Relaxed structures: Ti2VMo2

In Ti2VMo2, one Ti atom in 14 was replaced by Nb, Hf or Ta. All runs used one cell of 35 atoms, in which the atoms and the lattice relaxed.

Ti2VMo2 (R-3m), relaxed in r2SCAN+SOC:
{"group": "R-3m", "cell": {"a": 4.424, "c": 13.628}, "sites": [["Mo", "6c", 0, 0, 0.4047], ["Ti", "6c", 0, 0, 0.2078], ["V", "3a", 0, 0, 0]]}

Ti2VMo2 (R-3m), relaxed in HSE06:
{"group": "R-3m", "cell": {"a": 4.415, "c": 13.597}, "sites": [["Mo", "6c", 0, 0, 0.4054], ["Ti", "6c", 0, 0, 0.2089], ["V", "3a", 0, 0, 0]]}

Nb substituting for Ti in Ti2VMo2 (R-3m), 1 in 14, relaxed in r2SCAN:
{"group": "R3", "cell": {"a": 11.701, "c": 13.663}, "sites": [["Mo", "3a", 0, 0, 0.4044], ["Mo", "3a", 0, 0, 0.5951], ["Mo", "9b", 0.048, 0.2376, 0.2623], ["Mo", "9b", 0.0485, 0.2405, 0.0696], ["Mo", "9b", 0.1424, 0.7136, 0.4046], ["Mo", "9b", 0.1429, 0.7141, 0.5955], ["Nb", "3a", 0, 0, 0.2054], ["Ti", "3a", 0, 0, 0.7914], ["Ti", "9b", 0.0469, 0.2377, 0.8741], ["Ti", "9b", 0.0483, 0.2381, 0.4593], ["Ti", "9b", 0.1422, 0.7142, 0.2083], ["Ti", "9b", 0.1445, 0.7153, 0.7929], ["V", "3a", 0, 0, 0.9999], ["V", "9b", 0.0474, 0.2385, 0.6666], ["V", "9b", 0.1409, 0.7166, 0.0013]]}

Nb substituting for Ti in Ti2VMo2 (R-3m), 1 in 14, relaxed in PBEsol:
{"group": "R3", "cell": {"a": 11.592, "c": 13.552}, "sites": [["Mo", "3a", 0, 0, 0.4039], ["Mo", "3a", 0, 0, 0.5963], ["Mo", "9b", 0.0469, 0.8091, 0.2628], ["Mo", "9b", 0.0475, 0.8096, 0.0705], ["Mo", "9b", 0.1414, 0.4262, 0.5976], ["Mo", "9b", 0.1435, 0.4285, 0.4036], ["Nb", "3a", 0, 0, 0.7952], ["Ti", "3a", 0, 0, 0.2073], ["Ti", "9b", 0.0474, 0.809, 0.4593], ["Ti", "9b", 0.0488, 0.811, 0.8731], ["Ti", "9b", 0.1425, 0.4291, 0.7933], ["Ti", "9b", 0.1435, 0.4285, 0.2066], ["V", "3a", 0, 0, 0.0001], ["V", "9b", 0.0497, 0.8078, 0.6654], ["V", "9b", 0.1427, 0.4286, 0.0001]]}

Nb substituting for Ti in Ti2VMo2 (R-3m), 1 in 14, relaxed in HSE06:
{"group": "R3", "cell": {"a": 11.67, "c": 13.636}, "sites": [["Mo", "3a", 0, 0, 0.4068], ["Mo", "3a", 0, 0, 0.5947], ["Mo", "9b", 0.0472, 0.8089, 0.2612], ["Mo", "9b", 0.0474, 0.809, 0.0718], ["Mo", "9b", 0.1412, 0.4259, 0.5972], ["Mo", "9b", 0.1439, 0.4298, 0.4045], ["Nb", "3a", 0, 0, 0.7947], ["Ti", "3a", 0, 0, 0.2114], ["Ti", "9b", 0.0478, 0.8083, 0.4565], ["Ti", "9b", 0.0484, 0.8116, 0.8744], ["Ti", "9b", 0.1426, 0.4288, 0.792], ["Ti", "9b", 0.1434, 0.4289, 0.2078], ["V", "3a", 0, 0, 0.0003], ["V", "9b", 0.0507, 0.807, 0.6652], ["V", "9b", 0.14, 0.4264, 0.0001]]}

Hf substituting for Ti in Ti2VMo2 (R-3m), 1 in 14, relaxed in r2SCAN:
{"group": "R3", "cell": {"a": 11.748, "c": 13.652}, "sites": [["Hf", "3a", 0, 0, 0.7936], ["Mo", "3a", 0, 0, 0.4046], ["Mo", "3a", 0, 0, 0.592], ["Mo", "9b", 0.0474, 0.8098, 0.2622], ["Mo", "9b", 0.0475, 0.8096, 0.0714], ["Mo", "9b", 0.1388, 0.4235, 0.4036], ["Mo", "9b", 0.1423, 0.4275, 0.5949], ["Ti", "3a", 0, 0, 0.2079], ["Ti", "9b", 0.047, 0.8094, 0.4593], ["Ti", "9b", 0.0497, 0.8066, 0.876], ["Ti", "9b", 0.1424, 0.4295, 0.7919], ["Ti", "9b", 0.1432, 0.4287, 0.2079], ["V", "3a", 0, 0, 0.0019], ["V", "9b", 0.0483, 0.807, 0.666], ["V", "9b", 0.1417, 0.4293, 0.0001]]}

Hf substituting for Ti in Ti2VMo2 (R-3m), 1 in 14, relaxed in PBEsol:
{"group": "R3", "cell": {"a": 11.632, "c": 13.545}, "sites": [["Hf", "3a", 0, 0, 0.2054], ["Mo", "3a", 0, 0, 0.407], ["Mo", "3a", 0, 0, 0.5962], ["Mo", "9b", 0.0482, 0.2394, 0.0708], ["Mo", "9b", 0.0489, 0.2431, 0.2638], ["Mo", "9b", 0.143, 0.7139, 0.4038], ["Mo", "9b", 0.1431, 0.7143, 0.596], ["Ti", "3a", 0, 0, 0.793], ["Ti", "9b", 0.0463, 0.2373, 0.8739], ["Ti", "9b", 0.048, 0.238, 0.4597], ["Ti", "9b", 0.1403, 0.7164, 0.7916], ["Ti", "9b", 0.1426, 0.7137, 0.2066], ["V", "3a", 0, 0, 0.9978], ["V", "9b", 0.0462, 0.2373, 0.6665], ["V", "9b", 0.1408, 0.7152, 0.0007]]}

Hf substituting for Ti in Ti2VMo2 (R-3m), 1 in 14, relaxed in HSE06:
{"group": "R3", "cell": {"a": 11.718, "c": 13.639}, "sites": [["Hf", "3a", 0, 0, 0.7927], ["Mo", "3a", 0, 0, 0.4053], ["Mo", "3a", 0, 0, 0.5904], ["Mo", "9b", 0.0469, 0.8091, 0.0721], ["Mo", "9b", 0.0479, 0.8099, 0.2616], ["Mo", "9b", 0.1378, 0.4226, 0.4038], ["Mo", "9b", 0.1422, 0.4272, 0.5942], ["Ti", "3a", 0, 0, 0.209], ["Ti", "9b", 0.0469, 0.8093, 0.4586], ["Ti", "9b", 0.0504, 0.8061, 0.8776], ["Ti", "9b", 0.1418, 0.4299, 0.7909], ["Ti", "9b", 0.1431, 0.4293, 0.209], ["V", "3a", 0, 0, 0.0018], ["V", "9b", 0.0488, 0.8055, 0.6658], ["V", "9b", 0.1399, 0.4295, 0]]}

Ta substituting for Ti in Ti2VMo2 (R-3m), 1 in 14, relaxed in r2SCAN:
{"group": "R3", "cell": {"a": 11.709, "c": 13.652}, "sites": [["Mo", "3a", 0, 0, 0.4045], ["Mo", "3a", 0, 0, 0.5953], ["Mo", "9b", 0.0475, 0.8093, 0.0713], ["Mo", "9b", 0.0475, 0.8095, 0.262], ["Mo", "9b", 0.142, 0.4272, 0.5964], ["Mo", "9b", 0.1428, 0.4282, 0.4041], ["Ta", "3a", 0, 0, 0.7945], ["Ti", "3a", 0, 0, 0.2082], ["Ti", "9b", 0.0473, 0.8093, 0.4585], ["Ti", "9b", 0.0485, 0.8095, 0.8744], ["Ti", "9b", 0.1428, 0.4292, 0.7923], ["Ti", "9b", 0.1431, 0.4285, 0.2074], ["V", "3a", 0, 0, 0.9995], ["V", "9b", 0.0491, 0.8087, 0.6662], ["V", "9b", 0.1421, 0.4284, 0]]}

Ta substituting for Ti in Ti2VMo2 (R-3m), 1 in 14, relaxed in PBEsol:
{"group": "R3", "cell": {"a": 11.604, "c": 13.533}, "sites": [["Mo", "3a", 0, 0, 0.4042], ["Mo", "3a", 0, 0, 0.5963], ["Mo", "9b", 0.0482, 0.2395, 0.0697], ["Mo", "9b", 0.0482, 0.239, 0.2632], ["Mo", "9b", 0.1427, 0.7142, 0.596], ["Mo", "9b", 0.1428, 0.714, 0.4039], ["Ta", "3a", 0, 0, 0.2047], ["Ti", "3a", 0, 0, 0.793], ["Ti", "9b", 0.0468, 0.2375, 0.8736], ["Ti", "9b", 0.0481, 0.2382, 0.4601], ["Ti", "9b", 0.1427, 0.7139, 0.2072], ["Ti", "9b", 0.1428, 0.7153, 0.793], ["V", "3a", 0, 0, 0.0003], ["V", "9b", 0.0473, 0.238, 0.6667], ["V", "9b", 0.1421, 0.7156, 0.0005]]}

Ta substituting for Ti in Ti2VMo2 (R-3m), 1 in 14, relaxed in r2SCAN+SOC:
{"group": "R3", "cell": {"a": 11.71, "c": 13.652}, "sites": [["Mo", "3a", 0, 0, 0.4044], ["Mo", "3a", 0, 0, 0.5954], ["Mo", "9b", 0.0474, 0.8092, 0.0713], ["Mo", "9b", 0.0475, 0.8095, 0.262], ["Mo", "9b", 0.142, 0.4272, 0.5964], ["Mo", "9b", 0.1428, 0.4282, 0.4041], ["Ta", "3a", 0, 0, 0.7947], ["Ti", "3a", 0, 0, 0.2081], ["Ti", "9b", 0.0473, 0.8094, 0.4586], ["Ti", "9b", 0.0485, 0.8094, 0.8744], ["Ti", "9b", 0.1428, 0.4292, 0.7923], ["Ti", "9b", 0.1431, 0.4285, 0.2073], ["V", "3a", 0, 0, 0.9995], ["V", "9b", 0.0491, 0.8088, 0.6663], ["V", "9b", 0.1422, 0.4284, 0]]}

Ta substituting for Ti in Ti2VMo2 (R-3m), 1 in 14, relaxed in HSE06:
{"group": "R3", "cell": {"a": 11.68, "c": 13.626}, "sites": [["Mo", "3a", 0, 0, 0.4061], ["Mo", "3a", 0, 0, 0.5942], ["Mo", "9b", 0.0473, 0.8087, 0.0721], ["Mo", "9b", 0.0479, 0.8095, 0.261], ["Mo", "9b", 0.1417, 0.4268, 0.5963], ["Mo", "9b", 0.1425, 0.4282, 0.4043], ["Ta", "3a", 0, 0, 0.7944], ["Ti", "3a", 0, 0, 0.2108], ["Ti", "9b", 0.0472, 0.8088, 0.4568], ["Ti", "9b", 0.0486, 0.8092, 0.8754], ["Ti", "9b", 0.1426, 0.4292, 0.7916], ["Ti", "9b", 0.1429, 0.4289, 0.208], ["V", "3a", 0, 0, 0.9993], ["V", "9b", 0.0501, 0.8083, 0.6662], ["V", "9b", 0.1395, 0.4271, 0]]}
